Crystal record: SmFe6Ge6 (Cmcm)

The starting structure is that of DyFe6Ge6 (Cmcm), with Dy replaced by Sm.

VASP relaxed the atoms and the lattice in PBE, with PBE PAW potentials (Fe_pv, Ge_d, Sm_3), a 520 eV cutoff, Gaussian smearing of 0.1 eV and 4×4×5 k-points along the computed cell's own vectors. The spins are collinear and spin–orbit coupling is left out, so no moment has an orbital part. An atom's moment is the part within a sphere round it, so the atoms' moments needn't add up to the cell's. In a test, such moments on V to Ni lay typically 0.2 to 0.4 μB from measured ordered moments. In a test, a search of spin orders like the one below ended with antiparallel spins for three in four known antiferromagnets, and with parallel ones for seven in eight ferromagnets.

Computing times, on virtual CPUs of a shared server
Method | k-points | Work | Runs | Total CPU time
PBE (VASP) | 4×4×5 | 1 cell of 26 atoms, relaxed | 4 | 12 h
A total includes any relaxation, mostly from another method's geometry, and further runs for band edges, spin states, other properties or references, whose cells and meshes can differ.

The 4f electrons of Sm are frozen in the core, as in Sm³⁺, so no computed moment includes theirs. By Hund's rules the free ion has 0.71 μB, from spin and orbit together, and a crystal's field can lower that. The PBE formation energy is against the pure elements, each relaxed by the same method, and has no fitted corrections. In a test on known compounds, such values lay typically 0.05 eV per atom from measured enthalpies, and over 0.18 in one case of ten. It doesn't show whether the crystal is stable against other compounds.

The crystal is orthorhombic, Cmcm (No. 63), with a = 8.206 Å, b = 17.776 Å, c = 5.134 Å. These and the sites are of the conventional cell, and the computed one has 26 atoms.

Element | Site | Position | Spin moment in PBE, without the 4f electrons of Sm (μB)
Fe | 8d | 1/4, 1/4, 0 | 2.05
Fe | 8e | 0.2501, 0, 0 | 2.03
Fe | 8g | 0.2506, 0.1249, 1/4 | 2.06
Ge | 4c | 0, 0.0419, 1/4 | −0.07
Ge | 4c | 0, 0.5402, 1/4 | −0.07
Ge | 4c | 0, 0.2129, 1/4 | −0.07
Ge | 4c | 0, 0.7035, 1/4 | −0.06
Ge | 8g | 0.1523, 0.3759, 1/4 | −0.06
Sm | 4c | 0, 0.1278, 3/4 | −0.08

Property | Method and value
Net spin moment of the 26-atom cell, without the 4f electrons of Sm | PBE gives 23.20 μB
Formation energy | PBE gives −0.260 eV/atom
Volume | PBE gives 14.40 Å³ per atom

In PBE the state given has parallel spins, and no gap or one of under 0.1 eV. Its spins started with sizes of 3 μB on Fe. The crystal was first relaxed from a start with parallel spins, and two other patterns of signs were then tried at that geometry. The first state is the one given. The nearest other had antiparallel spins that don't cancel, with a net moment of 18.88 μB for this cell, and lay 34 meV per atom of Fe above it. An order that wasn't tried may lie lower. The relaxation kept the symmetry of the atoms and their starting spins. Any distortions of under 0.02 Å were then averaged out.